Relaxed structures: SiGe

Films of SiGe with (010) faces were cut to different thicknesses. Hydrogen caps every broken bond. Indices refer to the conventional cell of the ordered crystal (Cm). On the cubic axes of the simpler crystal in which Si and Ge aren't told apart, (010) is of the type {110}. The in-plane lattice was held at the bulk's, and all atoms relaxed.

The (010) surface of SiGe (Cm), 3.9 Å film, hydrogen-capped, relaxed in PBEsol (GPAW):
24
Lattice="11.787 0.0003 0 -0.0049 5.5536 0 0 0 17.5142" pbc="T T F"
H 7.826 0.527 6.506
H 1.947 3.64 6.525
H 9.865 3.675 6.512
H 3.976 0.533 6.587
H 11.769 0.493 6.575
H 5.862 3.675 6.598
Si 3.958 1.42 7.807
Ge 7.828 1.424 7.786
Si 11.782 1.372 7.8
Ge 1.961 2.728 7.795
Si 5.863 2.782 7.815
Ge 9.851 2.777 7.791
Ge 3.96 0 9.723
Si 11.759 0.006 9.699
Si 5.886 4.149 9.714
Ge 1.932 4.2 9.728
Si 9.85 4.197 9.707
Ge 7.852 5.505 9.719
H 11.758 0.898 10.916
H 5.873 3.269 10.939
H 9.867 3.31 10.927
H 3.974 0.898 11.002
H 7.843 0.863 10.989
H 1.93 3.304 11.008

The (010) surface of SiGe (Cm), 5.9 Å film, hydrogen-capped, relaxed in PBEsol (GPAW):
30
Lattice="11.787 0.0003 0 -0.0049 5.5536 0 0 0 19.4798" pbc="T T F"
H 7.829 0.54 6.498
H 1.93 3.623 6.5
H 9.879 3.678 6.529
H 3.987 0.533 6.573
H 11.753 0.474 6.606
H 5.865 3.689 6.607
Si 3.962 1.418 7.796
Ge 7.826 1.428 7.786
Si 11.781 1.364 7.825
Ge 1.959 2.724 7.78
Si 5.861 2.79 7.821
Ge 9.854 2.779 7.809
Ge 3.96 0.022 9.74
Si 11.763 0.011 9.74
Si 5.882 4.136 9.74
Ge 1.938 4.179 9.74
Si 9.848 4.191 9.74
Ge 7.848 5.52 9.74
Si 3.962 1.418 11.684
Ge 7.826 1.428 11.694
Si 11.781 1.364 11.655
Ge 1.959 2.724 11.7
Si 5.861 2.79 11.659
Ge 9.854 2.779 11.671
H 3.987 0.533 12.906
H 11.753 0.474 12.874
H 5.865 3.689 12.872
H 7.829 0.54 12.982
H 1.93 3.623 12.979
H 9.879 3.678 12.95

The (010) surface of SiGe (Cm), 7.9 Å film, hydrogen-capped, relaxed in PBEsol (GPAW):
36
Lattice="11.787 0.0003 0 -0.0049 5.5536 0 0 0 21.4453" pbc="T T F"
H 7.82 0.557 6.48
H 1.931 3.608 6.488
H 9.886 3.675 6.525
H 3.996 0.534 6.579
H 11.754 0.462 6.619
H 5.857 3.703 6.629
Si 3.964 1.418 7.803
Ge 7.824 1.432 7.777
Si 11.781 1.361 7.832
Ge 1.959 2.72 7.777
Si 5.859 2.793 7.835
Ge 9.857 2.777 7.806
Ge 1.936 4.18 9.735
Si 9.849 4.189 9.739
Ge 7.849 5.519 9.73
Ge 3.96 0.021 9.75
Si 11.761 0.014 9.754
Si 5.884 4.133 9.761
Si 3.958 1.412 11.706
Ge 7.831 1.404 11.71
Si 11.779 1.356 11.684
Ge 1.958 2.742 11.716
Si 5.865 2.791 11.692
Ge 9.851 2.798 11.695
Ge 3.966 0 13.639
Si 11.755 0.017 13.611
Si 5.885 4.137 13.613
Si 9.855 4.195 13.643
Ge 1.928 4.209 13.668
Ge 7.85 5.497 13.668
H 11.753 0.927 14.817
H 5.858 3.239 14.827
H 3.995 0.898 14.92
H 9.887 3.311 14.867
H 7.827 0.831 14.957
H 1.924 3.333 14.965
